Relaxed structures: Cd4Zn4SSe7

One point defect at a time was put into Cd4Zn4SSe7: Se vacancy (site 7 of 7); Cd vacancy (site 4 of 4); F interstitial. The perfect cell has 48 atoms. Its lattice was held, and the atoms relaxed.

Cd4Zn4SSe7 (P3m1), relaxed in r2SCAN:
{"group": "P3m1", "cell": {"a": 4.126, "c": 27.443}, "sites": [["Cd", "1a", 0, 0, 0.3652], ["Cd", "1a", 0, 0, 0.8695], ["Cd", "1b", "1/3", "2/3", 0.0043], ["Cd", "1b", "1/3", "2/3", 0.5], ["S", "1a", 0, 0, 0.2727], ["Se", "1a", 0, 0, 0.0429], ["Se", "1a", 0, 0, 0.5386], ["Se", "1a", 0, 0, 0.7732], ["Se", "1b", "1/3", "2/3", 0.1597], ["Se", "1b", "1/3", "2/3", 0.4041], ["Se", "1b", "1/3", "2/3", 0.6555], ["Se", "1b", "1/3", "2/3", 0.9084], ["Zn", "1a", 0, 0, 0.1321], ["Zn", "1a", 0, 0, 0.6278], ["Zn", "1b", "1/3", "2/3", 0.2493], ["Zn", "1b", "1/3", "2/3", 0.7451]]}

Cd4Zn4SSe7 (P3m1), relaxed in PBEsol:
{"group": "P3m1", "cell": {"a": 4.097, "c": 27.226}, "sites": [["Cd", "1a", 0, 0, 0.1304], ["Cd", "1a", 0, 0, 0.6349], ["Cd", "1c", "2/3", "1/3", 0.5002], ["Cd", "1c", "2/3", "1/3", 0.9958], ["S", "1a", 0, 0, 0.7273], ["Se", "1a", 0, 0, 0.2267], ["Se", "1a", 0, 0, 0.4617], ["Se", "1a", 0, 0, 0.9573], ["Se", "1c", "2/3", "1/3", 0.0916], ["Se", "1c", "2/3", "1/3", 0.3446], ["Se", "1c", "2/3", "1/3", 0.5961], ["Se", "1c", "2/3", "1/3", 0.8402], ["Zn", "1a", 0, 0, 0.3722], ["Zn", "1a", 0, 0, 0.8678], ["Zn", "1c", "2/3", "1/3", 0.2547], ["Zn", "1c", "2/3", "1/3", 0.7503]]}

Cd4Zn4SSe7 (P3m1), relaxed in r2SCAN+D3(BJ)-ATM:
{"group": "P3m1", "cell": {"a": 4.107, "c": 27.356}, "sites": [["Cd", "1a", 0, 0, 0.1307], ["Cd", "1a", 0, 0, 0.635], ["Cd", "1c", "2/3", "1/3", 0.5001], ["Cd", "1c", "2/3", "1/3", 0.9958], ["S", "1a", 0, 0, 0.7274], ["Se", "1a", 0, 0, 0.2269], ["Se", "1a", 0, 0, 0.4613], ["Se", "1a", 0, 0, 0.957], ["Se", "1c", "2/3", "1/3", 0.0915], ["Se", "1c", "2/3", "1/3", 0.3445], ["Se", "1c", "2/3", "1/3", 0.5959], ["Se", "1c", "2/3", "1/3", 0.8402], ["Zn", "1a", 0, 0, 0.3721], ["Zn", "1a", 0, 0, 0.8678], ["Zn", "1c", "2/3", "1/3", 0.2549], ["Zn", "1c", "2/3", "1/3", 0.7507]]}

A neutral Se vacancy (site 7 of 7) in Cd4Zn4SSe7 (P3m1), 48-atom cell, relaxed in r2SCAN:
47
Lattice="6.1895 3.5735 0 0 -7.147 0 0 0 -27.443" pbc="T T T"
Se 0.027 -2.505 -25.005
Se 4.103 -2.505 -25.005
Se 2.065 1.096 -24.978
Cd 2.065 -3.677 -23.854
Cd 4.141 -0.113 -23.928
Cd 6.178 3.461 -23.928
Se 0.001 -0.023 -21.274
Se 4.129 -0.023 -21.274
Se 2.065 -3.597 -21.228
Zn 4.136 -2.396 -20.464
Zn 2.065 1.163 -20.462
Zn 6.183 1.178 -20.464
Se 2.065 -5.937 -18.002
Se 0 -2.361 -18.008
Se 4.129 -2.361 -18.008
Zn 6.189 -3.551 -17.222
Zn 2.065 -3.545 -17.215
Zn 4.13 0.023 -17.222
Se 2.065 -3.484 -14.763
Se 6.182 -3.505 -14.777
Se 4.138 0.068 -14.777
Cd 2.065 -5.884 -13.728
Cd 4.136 -2.302 -13.67
Cd 6.183 1.271 -13.67
Se 2.065 -5.78 -11.096
Se 4.167 -2.187 -11.038
Se 6.152 1.386 -11.038
Cd 2.065 -3.386 -10.048
Cd 0.045 -6.952 -9.923
Cd 4.085 0.195 -9.923
S 2.065 -3.252 -7.523
S 0.046 -6.895 -7.38
S 4.084 0.252 -7.38
Zn 4.162 -2.153 -6.911
Zn 6.157 1.421 -6.911
Zn 2.065 -5.547 -6.378
Se 0.062 -2.457 -4.439
Se 4.068 -2.457 -4.439
Zn 2.065 -4.277 -4.22
Zn 4.647 -0.358 -3.461
Zn 5.672 3.215 -3.461
Se 2.065 -3.804 -1.529
Se 0.012 -0.184 -1.144
Se 4.118 -0.184 -1.144
Cd 0.117 -2.646 -0.202
Cd 4.013 -2.646 -0.202
Cd 2.065 1.163 -0.156

A neutral Se vacancy (site 7 of 7) in Cd4Zn4SSe7 (P3m1), 48-atom cell, relaxed in PBEsol:
47
Lattice="6.1453 3.548 0 0 -7.096 0 0 0 -27.2258" pbc="T T T"
Se 0.029 -2.483 -24.809
Se 4.071 -2.483 -24.809
Se 2.05 1.097 -24.782
Cd 2.05 -3.645 -23.665
Cd 4.112 -0.106 -23.747
Cd 6.134 3.442 -23.747
Se 2.05 -3.572 -21.061
Se 0.001 -0.023 -21.113
Se 4.099 -0.023 -21.113
Zn 4.108 -2.379 -20.311
Zn 2.05 1.153 -20.307
Zn 6.138 1.169 -20.311
Se 2.05 -5.895 -17.857
Se 0 -2.344 -17.863
Se 4.1 -2.344 -17.863
Zn 2.05 -3.52 -17.079
Zn 6.145 -3.526 -17.085
Zn 4.101 0.022 -17.085
Se 2.05 -3.456 -14.636
Se 6.137 -3.479 -14.649
Se 4.109 0.069 -14.649
Cd 2.05 -5.84 -13.615
Cd 4.107 -2.284 -13.553
Cd 6.139 1.264 -13.553
Se 2.05 -5.743 -11.003
Se 4.139 -2.178 -10.941
Se 6.106 1.37 -10.941
Cd 2.05 -3.366 -9.964
Cd 0.048 -6.908 -9.84
Cd 4.053 0.188 -9.84
S 2.05 -3.242 -7.458
S 0.052 -6.846 -7.318
S 4.048 0.25 -7.318
Zn 4.132 -2.139 -6.857
Zn 6.114 1.409 -6.857
Zn 2.05 -5.528 -6.36
Se 0.083 -2.446 -4.404
Se 4.017 -2.446 -4.404
Zn 2.05 -4.27 -4.195
Zn 4.606 -0.348 -3.436
Zn 5.64 3.2 -3.436
Se 2.05 -3.76 -1.537
Se 0.018 -0.178 -1.124
Se 4.083 -0.178 -1.124
Cd 0.115 -2.627 -0.202
Cd 3.985 -2.627 -0.202
Cd 2.05 1.179 -0.158

A neutral Se vacancy (site 7 of 7) in Cd4Zn4SSe7 (P3m1), 48-atom cell, relaxed in r2SCAN+D3(BJ)-ATM:
47
Lattice="6.1598 3.5563 0 0 -7.1127 0 0 0 -27.3558" pbc="T T T"
Se 0.027 -2.489 -24.941
Se 4.083 -2.489 -24.941
Se 2.055 1.096 -24.89
Cd 4.127 -0.112 -23.852
Cd 6.142 3.445 -23.852
Cd 2.055 -3.648 -23.776
Se 2.055 -3.576 -21.162
Se 0 -0.021 -21.209
Se 4.11 -0.021 -21.209
Zn 4.117 -2.382 -20.4
Zn 2.055 1.159 -20.399
Zn 6.153 1.174 -20.4
Se 0.001 -2.35 -17.952
Se 4.109 -2.35 -17.952
Se 2.055 -5.908 -17.947
Zn 2.055 -3.528 -17.161
Zn 6.159 -3.535 -17.169
Zn 4.111 0.022 -17.169
Se 2.055 -3.467 -14.718
Se 6.149 -3.493 -14.732
Se 4.121 0.063 -14.732
Cd 2.055 -5.86 -13.689
Cd 4.116 -2.295 -13.616
Cd 6.153 1.261 -13.616
Se 2.055 -5.759 -11.067
Se 4.148 -2.18 -10.995
Se 6.122 1.376 -10.995
Cd 2.055 -3.38 -10.008
Cd 0.049 -6.92 -9.88
Cd 4.061 0.192 -9.88
S 2.055 -3.259 -7.492
S 0.052 -6.866 -7.346
S 4.058 0.247 -7.346
Zn 4.137 -2.149 -6.885
Zn 6.132 1.407 -6.885
Zn 2.055 -5.543 -6.346
Se 0.076 -2.441 -4.424
Se 4.034 -2.441 -4.424
Zn 2.055 -4.288 -4.185
Zn 4.601 -0.332 -3.468
Zn 5.668 3.224 -3.468
Se 2.055 -3.785 -1.539
Se 0.023 -0.171 -1.151
Se 4.087 -0.171 -1.151
Cd 0.113 -2.627 -0.216
Cd 3.997 -2.627 -0.216
Cd 2.055 1.172 -0.139

A neutral Cd vacancy (site 4 of 4) in Cd4Zn4SSe7 (P3m1), 48-atom cell, spin-polarized, relaxed in r2SCAN:
{"group": "P31m", "cell": {"a": 7.147, "c": 27.443}, "sites": [["Cd", "1a", 0, 0, 0.4995], ["Cd", "2b", "1/3", "2/3", 0.0086], ["Cd", "2b", "1/3", "2/3", 0.4999], ["Cd", "3c", 0, 0.6659, 0.3634], ["Cd", "3c", 0, 0.6831, 0.8732], ["S", "3c", 0, 0.6656, 0.2711], ["Se", "1a", 0, 0, 0.1586], ["Se", "1a", 0, 0, 0.4032], ["Se", "1a", 0, 0, 0.6567], ["Se", "1a", 0, 0, 0.919], ["Se", "2b", "1/3", "2/3", 0.1561], ["Se", "2b", "1/3", "2/3", 0.4037], ["Se", "2b", "1/3", "2/3", 0.6571], ["Se", "2b", "1/3", "2/3", 0.9103], ["Se", "3c", 0, 0.6669, 0.5391], ["Se", "3c", 0, 0.6673, 0.7756], ["Se", "3c", 0, 0.7022, 0.0387], ["Zn", "1a", 0, 0, 0.2473], ["Zn", "1a", 0, 0, 0.7471], ["Zn", "2b", "1/3", "2/3", 0.2458], ["Zn", "2b", "1/3", "2/3", 0.7478], ["Zn", "3c", 0, 0.6664, 0.6292], ["Zn", "3c", 0, 0.6696, 0.1267]]}

A neutral Cd vacancy (site 4 of 4) in Cd4Zn4SSe7 (P3m1), 48-atom cell, spin-polarized, relaxed in PBEsol:
{"group": "P31m", "cell": {"a": 7.096, "c": 27.226}, "sites": [["Cd", "1a", 0, 0, 0.4992], ["Cd", "2b", "1/3", "2/3", 0.0093], ["Cd", "2b", "1/3", "2/3", 0.4996], ["Cd", "3c", 0, 0.6657, 0.3629], ["Cd", "3c", 0, 0.6844, 0.874], ["S", "3c", 0, 0.6655, 0.2707], ["Se", "1a", 0, 0, 0.1583], ["Se", "1a", 0, 0, 0.4029], ["Se", "1a", 0, 0, 0.6569], ["Se", "1a", 0, 0, 0.9209], ["Se", "2b", "1/3", "2/3", 0.1554], ["Se", "2b", "1/3", "2/3", 0.4034], ["Se", "2b", "1/3", "2/3", 0.6575], ["Se", "2b", "1/3", "2/3", 0.9107], ["Se", "3c", 0, 0.667, 0.539], ["Se", "3c", 0, 0.6677, 0.7764], ["Se", "3c", 0, 0.7082, 0.0376], ["Zn", "1a", 0, 0, 0.2473], ["Zn", "1a", 0, 0, 0.7476], ["Zn", "2b", "1/3", "2/3", 0.2455], ["Zn", "2b", "1/3", "2/3", 0.7486], ["Zn", "3c", 0, 0.6662, 0.6294], ["Zn", "3c", 0, 0.6702, 0.1258]]}

A neutral Cd vacancy (site 4 of 4) in Cd4Zn4SSe7 (P3m1), 48-atom cell, spin-polarized, relaxed in r2SCAN+D3(BJ)-ATM:
{"group": "P31m", "cell": {"a": 7.113, "c": 27.356}, "sites": [["Cd", "1a", 0, 0, 0.4993], ["Cd", "2b", "1/3", "2/3", 0.0086], ["Cd", "2b", "1/3", "2/3", 0.4998], ["Cd", "3c", 0, 0.6657, 0.363], ["Cd", "3c", 0, 0.6845, 0.8734], ["S", "3c", 0, 0.6654, 0.2708], ["Se", "1a", 0, 0, 0.1585], ["Se", "1a", 0, 0, 0.4032], ["Se", "1a", 0, 0, 0.6569], ["Se", "1a", 0, 0, 0.9203], ["Se", "2b", "1/3", "2/3", 0.1557], ["Se", "2b", "1/3", "2/3", 0.4037], ["Se", "2b", "1/3", "2/3", 0.6574], ["Se", "2b", "1/3", "2/3", 0.9104], ["Se", "3c", 0, 0.667, 0.5394], ["Se", "3c", 0, 0.6676, 0.7759], ["Se", "3c", 0, 0.705, 0.0383], ["Zn", "1a", 0, 0, 0.2472], ["Zn", "1a", 0, 0, 0.7472], ["Zn", "2b", "1/3", "2/3", 0.2455], ["Zn", "2b", "1/3", "2/3", 0.7481], ["Zn", "3c", 0, 0.6663, 0.6294], ["Zn", "3c", 0, 0.6701, 0.1263]]}

A neutral F interstitial in Cd4Zn4SSe7 (P3m1), 48-atom cell, spin-polarized, relaxed in r2SCAN:
{"group": "P31m", "cell": {"a": 7.147, "c": 27.443}, "sites": [["Cd", "3c", 0, 0.3025, 0.8673], ["Cd", "3c", 0, 0.3333, 0.3648], ["Cd", "3c", 0, 0.6631, 0.0045], ["Cd", "3c", 0, 0.6669, 0.4993], ["F", "1a", 0, 0, 0.8403], ["S", "3c", 0, 0.3332, 0.2727], ["Se", "3c", 0, 0.3301, 0.044], ["Se", "3c", 0, 0.3336, 0.5374], ["Se", "3c", 0, 0.341, 0.7704], ["Se", "3c", 0, 0.6397, 0.9103], ["Se", "3c", 0, 0.6661, 0.1603], ["Se", "3c", 0, 0.6667, 0.4035], ["Se", "3c", 0, 0.6677, 0.6536], ["Zn", "3c", 0, 0.3325, 0.1329], ["Zn", "3c", 0, 0.3337, 0.6273], ["Zn", "3c", 0, 0.6665, 0.2496], ["Zn", "3c", 0, 0.6721, 0.7442]]}

A neutral F interstitial in Cd4Zn4SSe7 (P3m1), 48-atom cell, spin-polarized, relaxed in PBEsol:
{"group": "P31m", "cell": {"a": 7.096, "c": 27.226}, "sites": [["Cd", "3c", 0, 0.3038, 0.8675], ["Cd", "3c", 0, 0.3333, 0.3647], ["Cd", "3c", 0, 0.663, 0.0043], ["Cd", "3c", 0, 0.6669, 0.4991], ["F", "1a", 0, 0, 0.8388], ["S", "3c", 0, 0.3332, 0.2727], ["Se", "3c", 0, 0.3301, 0.0438], ["Se", "3c", 0, 0.3337, 0.5372], ["Se", "3c", 0, 0.3412, 0.7707], ["Se", "3c", 0, 0.6408, 0.9101], ["Se", "3c", 0, 0.6661, 0.1603], ["Se", "3c", 0, 0.6667, 0.4034], ["Se", "3c", 0, 0.6677, 0.6537], ["Zn", "3c", 0, 0.3325, 0.133], ["Zn", "3c", 0, 0.3338, 0.6273], ["Zn", "3c", 0, 0.6665, 0.25], ["Zn", "3c", 0, 0.6724, 0.7445]]}

A neutral F interstitial in Cd4Zn4SSe7 (P3m1), 48-atom cell, spin-polarized, relaxed in r2SCAN+D3(BJ)-ATM:
{"group": "P31m", "cell": {"a": 7.113, "c": 27.356}, "sites": [["Cd", "3c", 0, 0.3031, 0.8671], ["Cd", "3c", 0, 0.3333, 0.3647], ["Cd", "3c", 0, 0.6633, 0.0044], ["Cd", "3c", 0, 0.6669, 0.4992], ["F", "1a", 0, 0, 0.8396], ["S", "3c", 0, 0.3332, 0.2726], ["Se", "3c", 0, 0.3303, 0.0442], ["Se", "3c", 0, 0.3337, 0.5375], ["Se", "3c", 0, 0.3416, 0.7704], ["Se", "3c", 0, 0.64, 0.9103], ["Se", "3c", 0, 0.6661, 0.1604], ["Se", "3c", 0, 0.6667, 0.4036], ["Se", "3c", 0, 0.6678, 0.6537], ["Zn", "3c", 0, 0.3325, 0.133], ["Zn", "3c", 0, 0.3338, 0.6274], ["Zn", "3c", 0, 0.6665, 0.2496], ["Zn", "3c", 0, 0.6727, 0.7442]]}
